Relaxed structures: Ga2Al3P2Sb3

One point defect at a time was put into Ga2Al3P2Sb3: P vacancy (site 2 of 2); Ga vacancy (site 1 of 2). The perfect cell has 40 atoms. Its lattice was held, and the atoms relaxed.

Ga2Al3P2Sb3 (R3m), relaxed in r2SCAN+D3(BJ):
{"group": "R3m", "cell": {"a": 4.132, "c": 50.913}, "sites": [["Al", "3a", 0, 0, 0.2023], ["Al", "3a", 0, 0, 0.4049], ["Al", "3a", 0, 0, 0.9997], ["Ga", "3a", 0, 0, 0.5951], ["Ga", "3a", 0, 0, 0.7976], ["P", "3a", 0, 0, 0.5487], ["P", "3a", 0, 0, 0.7512], ["Sb", "3a", 0, 0, 0.1502], ["Sb", "3a", 0, 0, 0.3527], ["Sb", "3a", 0, 0, 0.9477]]}

A neutral P vacancy (site 2 of 2) in Ga2Al3P2Sb3 (R3m), 40-atom cell, spin-polarized, relaxed in r2SCAN:
{"group": "R3m", "cell": {"a": 8.304, "c": 51.149}, "sites": [["Al", "3a", 0, 0, 0.5953], ["Al", "3a", 0, 0, 0.796], ["Al", "3a", 0, 0, 0.9993], ["Al", "9b", 0.003, 0.5015, 0.0014], ["Al", "9b", 0.0124, 0.5062, 0.794], ["Al", "9b", 0.1667, 0.3335, 0.9276], ["Ga", "3a", 0, 0, 0.2013], ["Ga", "3a", 0, 0, 0.4498], ["Ga", "9b", 0.0019, 0.501, 0.2013], ["Ga", "9b", 0.0086, 0.5043, 0.4025], ["P", "3a", 0, 0, 0.2476], ["P", "9b", 0.001, 0.5005, 0.4491], ["P", "9b", 0.0012, 0.5006, 0.2477], ["Sb", "3a", 0, 0, 0.0511], ["Sb", "3a", 0, 0, 0.6481], ["Sb", "3a", 0, 0, 0.8485], ["Sb", "9b", 0.0425, 0.5213, 0.0535], ["Sb", "9b", 0.1667, 0.3334, 0.1805], ["Sb", "9b", 0.1679, 0.3358, 0.9797]]}

A neutral P vacancy (site 2 of 2) in Ga2Al3P2Sb3 (R3m), 40-atom cell, spin-polarized, relaxed in PBEsol:
{"group": "R3m", "cell": {"a": 8.279, "c": 50.994}, "sites": [["Al", "3a", 0, 0, 0.0004], ["Al", "3a", 0, 0, 0.204], ["Al", "3a", 0, 0, 0.4039], ["Al", "9b", 0.0012, 0.5006, 0.4058], ["Al", "9b", 0.169, 0.338, 0.5405], ["Al", "9b", 0.1693, 0.3385, 0.3307], ["Ga", "3a", 0, 0, 0.5587], ["Ga", "3a", 0, 0, 0.7997], ["Ga", "9b", 0.1685, 0.337, 0.1319], ["Ga", "9b", 0.1723, 0.3446, 0.9305], ["P", "3a", 0, 0, 0.753], ["P", "9b", 0.1674, 0.3347, 0.884], ["P", "9b", 0.1676, 0.3352, 0.0853], ["Sb", "3a", 0, 0, 0.1512], ["Sb", "3a", 0, 0, 0.3506], ["Sb", "3a", 0, 0, 0.9484], ["Sb", "9b", 0.0023, 0.5012, 0.1536], ["Sb", "9b", 0.0039, 0.5019, 0.3533], ["Sb", "9b", 0.1908, 0.3817, 0.2782]]}

A neutral P vacancy (site 2 of 2) in Ga2Al3P2Sb3 (R3m), 40-atom cell, spin-polarized, relaxed in r2SCAN+D3(BJ):
{"group": "R3m", "cell": {"a": 8.263, "c": 50.913}, "sites": [["Al", "3a", 0, 0, 0.0954], ["Al", "3a", 0, 0, 0.2959], ["Al", "3a", 0, 0, 0.4993], ["Al", "9b", 0.0036, 0.5018, 0.5018], ["Al", "9b", 0.0109, 0.5055, 0.2938], ["Al", "9b", 0.1669, 0.3337, 0.4275], ["Ga", "3a", 0, 0, 0.7011], ["Ga", "3a", 0, 0, 0.9484], ["Ga", "9b", 0.0023, 0.5012, 0.7013], ["Ga", "9b", 0.0093, 0.5046, 0.9025], ["P", "3a", 0, 0, 0.7474], ["P", "9b", 0.0013, 0.5006, 0.9492], ["P", "9b", 0.0014, 0.5007, 0.7478], ["Sb", "3a", 0, 0, 0.1484], ["Sb", "3a", 0, 0, 0.3485], ["Sb", "3a", 0, 0, 0.5512], ["Sb", "9b", 0.045, 0.5225, 0.5539], ["Sb", "9b", 0.167, 0.3339, 0.6802], ["Sb", "9b", 0.1681, 0.3362, 0.4797]]}

A neutral Ga vacancy (site 1 of 2) in Ga2Al3P2Sb3 (R3m), 40-atom cell, spin-polarized, relaxed in r2SCAN:
{"group": "R3m", "cell": {"a": 8.304, "c": 51.149}, "sites": [["Al", "3a", 0, 0, 0.0944], ["Al", "3a", 0, 0, 0.2979], ["Al", "3a", 0, 0, 0.5], ["Al", "9b", 0.001, 0.5005, 0.5], ["Al", "9b", 0.0015, 0.5007, 0.2991], ["Al", "9b", 0.1681, 0.3361, 0.4271], ["Ga", "3a", 0, 0, 0.9062], ["Ga", "9b", 0.0001, 0.5001, 0.9054], ["Ga", "9b", 0.0072, 0.5036, 0.7013], ["P", "3a", 0, 0, 0.7496], ["P", "3a", 0, 0, 0.9525], ["P", "9b", 0.0004, 0.5002, 0.7481], ["P", "9b", 0.1668, 0.3335, 0.2848], ["Sb", "3a", 0, 0, 0.147], ["Sb", "3a", 0, 0, 0.35], ["Sb", "3a", 0, 0, 0.5521], ["Sb", "9b", 0.0003, 0.5001, 0.1466], ["Sb", "9b", 0.0013, 0.5007, 0.5522], ["Sb", "9b", 0.0399, 0.5199, 0.3514]]}

A neutral Ga vacancy (site 1 of 2) in Ga2Al3P2Sb3 (R3m), 40-atom cell, spin-polarized, relaxed in PBEsol:
{"group": "R3m", "cell": {"a": 8.279, "c": 50.994}, "sites": [["Al", "3a", 0, 0, 0.5002], ["Al", "3a", 0, 0, 0.702], ["Al", "3a", 0, 0, 0.9058], ["Al", "9b", 0.0075, 0.5037, 0.9069], ["Al", "9b", 0.1676, 0.3353, 0.8332], ["Al", "9b", 0.1678, 0.3356, 0.0338], ["Ga", "3a", 0, 0, 0.0932], ["Ga", "9b", 0.0003, 0.5001, 0.0945], ["Ga", "9b", 0.1717, 0.3434, 0.632], ["P", "3a", 0, 0, 0.0467], ["P", "3a", 0, 0, 0.2535], ["P", "9b", 0.0005, 0.5002, 0.0483], ["P", "9b", 0.1668, 0.3336, 0.5853], ["Sb", "3a", 0, 0, 0.448], ["Sb", "3a", 0, 0, 0.6498], ["Sb", "3a", 0, 0, 0.853], ["Sb", "9b", 0.0001, 0.5, 0.8538], ["Sb", "9b", 0.1677, 0.3353, 0.781], ["Sb", "9b", 0.192, 0.3839, 0.9814]]}

A neutral Ga vacancy (site 1 of 2) in Ga2Al3P2Sb3 (R3m), 40-atom cell, spin-polarized, relaxed in r2SCAN+D3(BJ):
{"group": "R3m", "cell": {"a": 8.263, "c": 50.913}, "sites": [["Al", "3a", 0, 0, 0.0944], ["Al", "3a", 0, 0, 0.2979], ["Al", "3a", 0, 0, 0.4999], ["Al", "9b", 0.0012, 0.5006, 0.5], ["Al", "9b", 0.0019, 0.5009, 0.2992], ["Al", "9b", 0.1682, 0.3364, 0.4269], ["Ga", "3a", 0, 0, 0.9065], ["Ga", "9b", 0.0081, 0.5041, 0.7013], ["Ga", "9b", 0.1667, 0.3334, 0.2387], ["P", "3a", 0, 0, 0.7491], ["P", "3a", 0, 0, 0.9528], ["P", "9b", 0.0004, 0.5002, 0.7481], ["P", "9b", 0.1668, 0.3336, 0.2849], ["Sb", "3a", 0, 0, 0.147], ["Sb", "3a", 0, 0, 0.35], ["Sb", "3a", 0, 0, 0.552], ["Sb", "9b", 0.0001, 0.5001, 0.1464], ["Sb", "9b", 0.0016, 0.5008, 0.5522], ["Sb", "9b", 0.043, 0.5215, 0.3516]]}
